Relaxed structures: Ni2SO

In Ni2SO, every S atom was replaced by Se or Te. Each began in the structure of Ni2SO, and the atoms and the lattice relaxed within its symmetry.

Ni2SO (P4/mmm), unstable to distortion according to a learned potential, relaxed in PW91 (SIESTA) (doubtful):
{"group": "P4/mmm", "cell": {"a": 3.193, "c": 4.447}, "sites": [["Ni", "1a", 0, 0, 0], ["Ni", "1d", 0.5, 0.5, 0.5], ["O", "1c", 0.5, 0.5, 0], ["S", "1b", 0, 0, 0.5]]}

Ni2SeO (P4/mmm), spin-polarized, unstable to distortion according to a learned potential, relaxed in PW91 (SIESTA) (doubtful):
{"group": "P4/mmm", "cell": {"a": 3.334, "c": 4.668}, "sites": [["Ni", "1a", 0, 0, 0], ["Ni", "1d", 0.5, 0.5, 0.5], ["O", "1c", 0.5, 0.5, 0], ["Se", "1b", 0, 0, 0.5]]}

Ni2SeO (P4/mmm), held on the lattice of Ni2SO, spin-polarized, relaxed in PBEsol (VASP):
{"group": "P4/mmm", "cell": {"a": 3.137, "c": 4.374}, "sites": [["Ni", "1a", 0, 0, 0], ["Ni", "1d", 0.5, 0.5, 0.5], ["O", "1c", 0.5, 0.5, 0], ["Se", "1b", 0, 0, 0.5]]}
